Hexagonal ScCr6Ge6 from first principles

The starting structure is Materials Project mp-1103749.

Method
VASP relaxed the atoms and the lattice in PBE, with PBE PAW potentials (Sc_sv, Cr_pv, Ge_d), a 520 eV cutoff, Gaussian smearing of 0.1 eV and 6×6×3 k-points along the computed cell's own vectors. The spins are collinear and spin–orbit coupling is left out, so no moment has an orbital part. An atom's moment is the part within a sphere round it, so the atoms' moments needn't add up to the cell's.

Computing times, on virtual CPUs of a shared Intel Xeon server
Method | k-points | Work | Runs | Total CPU time
PBE (VASP) | 6×6×3 | 1 cell of 13 atoms, relaxed | 5 | 3.8 h
A total includes any relaxation, mostly from another method's geometry, and further runs for band edges, spin states, other properties or references, whose cells and meshes can differ.

The PBE formation energy is against the pure elements, each relaxed by the same method, and has no fitted corrections. In a test on known compounds, such values lay typically 0.05 eV per atom from measured enthalpies, and over 0.18 in one case of ten. It doesn't show whether the crystal is stable against other compounds.

Structure
The crystal is hexagonal, P6/mmm (No. 191), with a = 5.056 Å, c = 8.276 Å. These and the sites are of the conventional cell, and the computed one has 13 atoms.

Element | Site | Position | Spin moment in PBE (μB)
Sc | 1a | 0, 0, 0 | 0.00
Cr | 6i | 0, 1/2, 0.2486 | 0.00
Ge | 2c | 1/3, 2/3, 0 | 0.00
Ge | 2d | 1/3, 2/3, 1/2 | 0.00
Ge | 2e | 0, 0, 0.3419 | 0.00

Results
Property | Method and value
Net spin moment of the 13-atom cell | PBE gives 0.00 μB
Formation energy | PBE gives −0.193 eV/atom
Volume | PBE gives 14.09 Å³ per atom

In PBE the state given has no atom with a moment of 0.1 μB or more, and no gap or one of under 0.1 eV. Its spins started with sizes of 3 μB on Cr. The crystal was first relaxed from a start with parallel spins, and two other patterns of signs were then tried at that geometry. Both ended with much the same moments as the first. An order that wasn't tried may lie lower. The relaxation kept the symmetry of the atoms and their starting spins. Any distortions of under 0.02 Å were then averaged out.